Relaxed structures: ZrPd2O6

Films of ZrPd2O6 with (11-20) faces were cut to different thicknesses. Each has the bulk's composition, and bare surfaces. Indices refer to the conventional cell of the ordered crystal (P-31m). The in-plane lattice was held at the bulk's, and all atoms relaxed.

ZrPd2O6 (P-31m), relaxed in r2SCAN+D3(BJ):
{"group": "P-31m", "cell": {"a": 5.084, "c": 4.509}, "sites": [["O", "6k", 0, 0.3428, 0.2374], ["Pd", "2c", "1/3", "2/3", 0], ["Zr", "1b", 0, 0, 0.5]]}

The (11-20) surface of ZrPd2O6 (P-31m), 5.1 Å film, relaxed in HSE06:
18
Lattice="4.5283 0 0 0 8.755 0 0 0 17.2867" pbc="T T F"
O 1.12 0 6.576
O 1.316 2.868 6.62
O 1.316 5.887 6.62
Pd 0.196 1.478 7.335
Pd 0.196 7.277 7.335
Zr 1.998 4.378 7.655
O 3.538 0 7.932
O 3.569 2.914 8.201
O 3.569 5.841 8.201
O 0.959 1.464 9.085
O 0.959 7.292 9.085
O 0.99 4.378 9.355
Zr 2.53 0 9.631
Pd 4.332 2.899 9.952
Pd 4.332 5.856 9.952
O 3.212 1.509 10.666
O 3.408 4.378 10.711
O 3.212 7.246 10.666

The (11-20) surface of ZrPd2O6 (P-31m), 5.1 Å film, relaxed in PBEsol:
18
Lattice="4.4828 0 0 0 8.8157 0 0 0 17.2867" pbc="T T F"
O 1.141 0 6.585
O 1.324 2.904 6.598
O 1.324 5.911 6.598
Pd 0.211 1.498 7.317
Pd 0.211 7.317 7.317
Zr 2.005 4.408 7.681
O 3.509 0 7.91
O 3.513 2.905 8.126
O 3.513 5.911 8.126
O 0.97 1.503 9.16
O 0.97 7.313 9.16
O 0.974 4.408 9.377
Zr 2.478 0 9.606
Pd 4.272 2.909 9.969
Pd 4.272 5.906 9.969
O 3.158 1.503 10.689
O 3.342 4.408 10.702
O 3.158 7.312 10.689

The (11-20) surface of ZrPd2O6 (P-31m), 5.1 Å film, relaxed in r2SCAN:
18
Lattice="4.5303 0 0 0 8.8193 0 0 0 17.2867" pbc="T T F"
O 1.139 0 6.57
O 1.328 2.898 6.597
O 1.328 5.921 6.597
Pd 0.203 1.494 7.32
Pd 0.203 7.325 7.32
Zr 2.018 4.41 7.662
O 3.537 0 7.925
O 3.553 2.918 8.164
O 3.553 5.901 8.164
O 0.977 1.491 9.122
O 0.977 7.328 9.122
O 0.993 4.41 9.361
Zr 2.512 0 9.624
Pd 4.328 2.916 9.967
Pd 4.328 5.904 9.967
O 3.202 1.511 10.69
O 3.391 4.41 10.716
O 3.202 7.308 10.69

The (11-20) surface of ZrPd2O6 (P-31m), 5.1 Å film, relaxed in r2SCAN+D3(BJ):
18
Lattice="4.5114 0 0 0 8.8041 0 0 0 17.2867" pbc="T T F"
O 1.128 0 6.559
O 1.324 2.891 6.588
O 1.324 5.913 6.588
Pd 0.199 1.491 7.318
Pd 0.199 7.313 7.318
Zr 2.008 4.402 7.656
O 3.515 0 7.926
O 3.538 2.915 8.167
O 3.538 5.889 8.167
O 0.974 1.487 9.12
O 0.974 7.317 9.12
O 0.996 4.402 9.361
Zr 2.503 0 9.63
Pd 4.312 2.911 9.969
Pd 4.312 5.893 9.969
O 3.188 1.511 10.698
O 3.383 4.402 10.728
O 3.188 7.293 10.698

The (11-20) surface of ZrPd2O6 (P-31m), 7.6 Å film, relaxed in HSE06:
27
Lattice="4.5283 0 0 0 8.755 0 0 0 19.8309" pbc="T T F"
O 1.036 0 6.602
O 1.198 2.857 6.58
O 1.198 5.898 6.58
Pd 0.128 1.469 7.397
Pd 0.128 7.286 7.397
Zr 2.091 4.378 7.463
O 3.518 0 8.233
O 3.545 2.928 8.206
O 3.545 5.827 8.206
O 1.086 1.539 9.048
O 1.086 7.216 9.048
O 1.082 4.378 9.207
Zr 2.264 0 9.915
Pd 0 2.933 9.915
Pd 0 5.822 9.915
O 3.446 4.378 10.624
O 3.442 1.539 10.783
O 3.442 7.216 10.783
O 1.01 0 11.598
O 0.983 2.928 11.625
O 0.983 5.827 11.625
Pd 4.401 1.469 12.434
Zr 2.437 4.378 12.367
Pd 4.401 7.286 12.434
O 3.493 0 13.229
O 3.33 2.857 13.251
O 3.33 5.898 13.251

The (11-20) surface of ZrPd2O6 (P-31m), 7.6 Å film, relaxed in PBEsol:
27
Lattice="4.4828 0 0 0 8.8157 0 0 0 19.8309" pbc="T T F"
O 0.978 0 6.527
O 1.18 2.885 6.54
O 1.18 5.931 6.54
Pd 0.107 1.477 7.359
Zr 2.061 4.408 7.442
Pd 0.107 7.339 7.359
O 3.444 0 8.175
O 3.499 2.943 8.183
O 3.499 5.873 8.183
O 1.09 1.542 9.061
O 1.09 7.274 9.061
O 1.089 4.408 9.199
Zr 2.241 0 9.915
Pd 0 2.942 9.915
Pd 0 5.873 9.915
O 3.394 4.408 10.632
O 3.392 1.542 10.769
O 3.392 7.274 10.769
O 0.984 2.943 11.648
O 0.984 5.873 11.648
O 1.039 0 11.656
Zr 2.422 4.408 12.389
Pd 4.376 1.477 12.472
Pd 4.376 7.339 12.472
O 3.505 0 13.303
O 3.303 2.885 13.29
O 3.303 5.931 13.29

The (11-20) surface of ZrPd2O6 (P-31m), 7.6 Å film, relaxed in r2SCAN:
27
Lattice="4.5303 0 0 0 8.8193 0 0 0 19.8309" pbc="T T F"
O 1.197 2.885 6.543
O 1.197 5.934 6.543
O 1.032 0 6.561
Pd 0.121 1.478 7.368
Zr 2.091 4.41 7.445
Pd 0.121 7.342 7.368
O 3.501 0 8.203
O 3.538 2.947 8.185
O 3.538 5.872 8.185
O 1.1 1.548 9.051
O 1.1 7.271 9.051
O 1.097 4.41 9.199
Zr 2.265 0 9.915
Pd 0 2.95 9.915
Pd 0 5.87 9.915
O 3.433 4.41 10.631
O 3.43 1.548 10.779
O 3.43 7.271 10.779
O 1.03 0 11.628
O 0.992 2.947 11.646
O 0.992 5.872 11.646
Zr 2.439 4.41 12.386
Pd 4.41 1.478 12.463
Pd 4.41 7.342 12.463
O 3.498 0 13.27
O 3.333 2.885 13.288
O 3.333 5.934 13.288

The (11-20) surface of ZrPd2O6 (P-31m), 7.6 Å film, relaxed in r2SCAN+D3(BJ):
27
Lattice="4.5114 0 0 0 8.8041 0 0 0 19.8309" pbc="T T F"
O 1.193 2.879 6.537
O 1.193 5.925 6.537
O 1.031 0 6.558
Pd 0.121 1.475 7.367
Zr 2.084 4.402 7.443
Pd 0.121 7.329 7.367
O 3.488 0 8.206
O 3.522 2.943 8.186
O 3.522 5.861 8.186
O 1.098 1.547 9.049
O 1.098 7.257 9.049
O 1.096 4.402 9.199
Zr 2.256 0 9.915
Pd 0 2.945 9.915
Pd 0 5.859 9.915
O 3.416 4.402 10.632
O 3.413 1.547 10.782
O 3.413 7.257 10.782
O 1.024 0 11.625
O 0.989 2.943 11.645
O 0.989 5.861 11.645
Zr 2.428 4.402 12.388
Pd 4.39 1.475 12.464
Pd 4.39 7.329 12.464
O 3.48 0 13.273
O 3.318 2.879 13.294
O 3.318 5.925 13.294

The (11-20) surface of ZrPd2O6 (P-31m), 10.2 Å film, relaxed in HSE06:
36
Lattice="4.5283 0 0 0 8.755 0 0 0 22.3751" pbc="T T F"
O 1.03 0 6.578
O 1.221 2.861 6.594
O 1.221 5.894 6.594
Pd 0.135 1.474 7.383
Pd 0.135 7.281 7.383
Zr 2.086 4.378 7.501
O 3.516 0 8.163
O 3.554 2.926 8.244
O 3.554 5.829 8.244
O 1.076 1.535 9.037
O 1.076 7.22 9.037
O 1.089 4.378 9.234
Zr 2.388 0 9.855
Pd 4.523 2.929 9.93
Pd 4.523 5.826 9.93
O 3.458 1.503 10.748
O 3.474 4.378 10.747
O 3.458 7.252 10.748
O 1.055 0 11.628
O 1.07 2.874 11.627
O 1.07 5.881 11.627
Pd 0.006 1.448 12.445
Pd 0.006 7.307 12.445
Zr 2.141 4.378 12.52
O 3.439 0 13.141
O 3.453 2.843 13.338
O 3.453 5.912 13.338
O 0.975 1.451 14.131
O 0.975 7.304 14.131
O 1.013 4.378 14.212
Zr 2.442 0 14.874
Pd 4.393 2.903 14.992
Pd 4.393 5.852 14.992
O 3.307 1.517 15.781
O 3.498 4.378 15.797
O 3.307 7.238 15.781

The (11-20) surface of ZrPd2O6 (P-31m), 10.2 Å film, relaxed in PBEsol:
36
Lattice="4.4828 0 0 0 8.8157 0 0 0 22.3751" pbc="T T F"
O 0.989 0 6.515
O 1.197 2.889 6.549
O 1.197 5.927 6.549
Pd 0.116 1.481 7.347
Pd 0.116 7.335 7.347
Zr 2.065 4.408 7.467
O 3.445 0 8.118
O 3.504 2.94 8.213
O 3.504 5.876 8.213
O 1.079 1.545 9.042
O 1.079 7.27 9.042
O 1.1 4.408 9.215
Zr 2.337 0 9.849
Pd 0 2.946 9.923
Pd 0 5.87 9.923
O 3.412 1.509 10.744
O 3.429 4.408 10.746
O 3.412 7.307 10.744
O 1.053 0 11.629
O 1.071 2.899 11.631
O 1.071 5.917 11.631
Pd 0 1.462 12.452
Zr 2.146 4.408 12.526
Pd 0 7.354 12.452
O 3.383 0 13.161
O 3.403 2.863 13.333
O 3.403 5.953 13.333
O 0.979 1.468 14.162
O 0.979 7.347 14.162
O 1.038 4.408 14.257
Zr 2.417 0 14.908
Pd 4.367 2.927 15.028
Pd 4.367 5.889 15.028
O 3.286 1.519 15.826
O 3.286 7.297 15.826
O 3.494 4.408 15.861

The (11-20) surface of ZrPd2O6 (P-31m), 10.2 Å film, relaxed in r2SCAN:
36
Lattice="4.5303 0 0 0 8.8193 0 0 0 22.3751" pbc="T T F"
O 1.02 0 6.528
O 1.217 2.889 6.549
O 1.217 5.93 6.549
Pd 0.125 1.483 7.348
Pd 0.125 7.336 7.348
Zr 2.089 4.41 7.471
O 3.494 0 8.131
O 3.543 2.946 8.216
O 3.543 5.874 8.216
O 1.088 1.545 9.031
O 1.088 7.274 9.031
O 1.108 4.41 9.218
Zr 2.372 0 9.849
Pd 4.528 2.949 9.922
Pd 4.528 5.871 9.922
O 3.448 1.512 10.744
O 3.468 4.41 10.749
O 3.448 7.307 10.744
O 1.062 0 11.626
O 1.082 2.898 11.632
O 1.082 5.922 11.632
Pd 0.003 1.461 12.453
Zr 2.158 4.41 12.527
Pd 0.003 7.358 12.453
O 3.422 0 13.157
O 3.443 2.864 13.344
O 3.443 5.955 13.344
O 0.987 1.464 14.159
O 1.036 4.41 14.245
O 0.987 7.355 14.159
Zr 2.441 0 14.904
Pd 4.405 2.926 15.027
Pd 4.405 5.893 15.027
O 3.313 1.521 15.826
O 3.51 4.41 15.848
O 3.313 7.299 15.826

The (11-20) surface of ZrPd2O6 (P-31m), 10.2 Å film, relaxed in r2SCAN+D3(BJ):
36
Lattice="4.5114 0 0 0 8.8041 0 0 0 22.3751" pbc="T T F"
O 1.016 0 6.527
O 1.211 2.882 6.546
O 1.211 5.922 6.546
Pd 0.123 1.481 7.349
Pd 0.123 7.324 7.349
Zr 2.081 4.402 7.471
O 3.476 0 8.134
O 3.527 2.942 8.22
O 3.527 5.862 8.22
O 1.084 1.543 9.031
O 1.084 7.261 9.031
O 1.11 4.402 9.221
Zr 2.358 0 9.853
Pd 4.51 2.943 9.923
Pd 4.51 5.861 9.923
O 3.431 1.512 10.745
O 3.431 7.292 10.745
O 3.454 4.402 10.753
O 1.057 0 11.622
O 1.081 2.89 11.63
O 1.081 5.914 11.63
Pd 0.001 1.459 12.452
Zr 2.153 4.402 12.522
Pd 0.001 7.345 12.452
O 3.402 0 13.154
O 3.427 2.859 13.344
O 3.427 5.945 13.344
O 0.985 1.46 14.155
O 1.035 4.402 14.241
O 0.985 7.344 14.155
Zr 2.43 0 14.904
Pd 4.389 2.921 15.026
Pd 4.389 5.883 15.026
O 3.3 1.52 15.829
O 3.495 4.402 15.848
O 3.3 7.284 15.829
